Relaxed structures: TaMoSe4

In TaMoSe4, every Mo atom was replaced by Ti, Hf or W. Each began in the structure of TaMoSe4, and the atoms and the lattice relaxed within its symmetry.

TaTiSe4 (P-6m2), relaxed in PBE+D3(BJ):
{"group": "P-6m2", "cell": {"a": 3.435, "c": 12.12}, "sites": [["Se", "2g", 0, 0, 0.1328], ["Se", "2h", "1/3", "2/3", 0.3618], ["Ta", "1f", "2/3", "1/3", 0.5], ["Ti", "1e", "2/3", "1/3", 0]]}

TaHfSe4 (P-6m2), relaxed in PBE+D3(BJ):
{"group": "P-6m2", "cell": {"a": 3.524, "c": 12.36}, "sites": [["Hf", "1e", "2/3", "1/3", 0], ["Se", "2g", 0, 0, 0.1384], ["Se", "2h", "1/3", "2/3", 0.3669], ["Ta", "1f", "2/3", "1/3", 0.5]]}

TaHfSe4 (P-6m2), held on the lattice of TaMoSe4, relaxed in PBE+D3(BJ):
{"group": "P-6m2", "cell": {"a": 3.363, "c": 12.448}, "sites": [["Hf", "1e", "2/3", "1/3", 0], ["Se", "2g", 0, 0, 0.1413], ["Se", "2h", "1/3", "2/3", 0.3636], ["Ta", "1f", "2/3", "1/3", 0.5]]}
